Relaxed structures: HfTiZr2O8

In HfTiZr2O8, one Zr atom in 4 was replaced by Y or Nb. All runs used one cell of 24 atoms, in which the atoms and the lattice relaxed.

HfTiZr2O8 (Fmm2), relaxed in PBE (VASP):
{"group": "Fmm2", "cell": {"a": 7.158, "b": 7.16, "c": 10.511}, "sites": [["Hf", "4a", 0, 0, 0.25], ["O", "8c", 0, 0.2052, 0.4074], ["O", "8c", 0, 0.2242, 0.6599], ["O", "8d", 0.2054, 0, 0.0926], ["O", "8d", 0.224, 0, 0.8401], ["Ti", "4a", 0, 0, 0.7499], ["Zr", "8b", 0.25, 0.25, 0]]}

Y substituting for Zr in HfTiZr2O8 (Fmm2), 1 in 4, spin-polarized, relaxed in PBE (VASP):
24
Lattice="-2.2769 5.9838 0.0126 -6.402 -0.0725 -0.0126 0.0142 0.0208 7.1567" pbc="T T T"
Zr -4.29 2.922 0
Y -8.663 5.901 0
O -2.43 3.734 0.249
O -4.625 5.373 0.251
Ti -3.255 0.003 1.721
O -5.356 3.148 1.747
Hf -1.137 2.993 1.82
O -7.199 5.115 1.799
O -0.668 0.921 1.933
O -3.075 1.864 1.916
O -2.544 3.972 3.212
O -4.852 5.307 3.327
Zr -4.363 2.987 3.578
Zr -8.633 5.895 3.578
O -6.701 2.592 3.83
O -4.613 0.933 3.945
O -1.087 0.305 5.223
O -2.846 2.2 5.24
Hf -3.188 -0.017 5.337
Ti -1.18 3.049 5.436
O -4.876 3.852 5.41
O -7.382 4.846 5.358
O -4.35 0.915 6.908
O -6.679 2.357 6.906

Nb substituting for Zr in HfTiZr2O8 (Fmm2), 1 in 4, spin-polarized, relaxed in PBE (VASP):
24
Lattice="-2.3244 5.9127 -0.0017 -6.3532 -0.0022 0.0017 -0.002 -0.0029 7.1257" pbc="T T T"
Zr -4.371 2.977 0
Nb -8.675 5.909 0
O -4.814 5.317 0.196
O -2.542 3.981 0.326
O -0.597 0.787 1.701
O -3.044 1.875 1.677
Ti -3.186 0.009 1.822
Hf -7.509 2.958 1.761
O -5.327 3.24 1.819
O -7.194 5.11 1.87
O -2.513 3.834 3.278
O -4.625 5.448 3.398
Zr -4.322 2.941 3.563
Zr -8.652 5.891 3.563
O -6.765 2.305 3.727
O -4.49 0.932 3.847
Ti -1.177 2.958 5.303
O -4.968 3.768 5.306
O -7.392 4.82 5.256
O -0.953 0.264 5.424
O -2.862 2.143 5.448
Hf -5.505 5.901 5.365
O -4.638 0.905 6.799
O -6.713 2.529 6.93
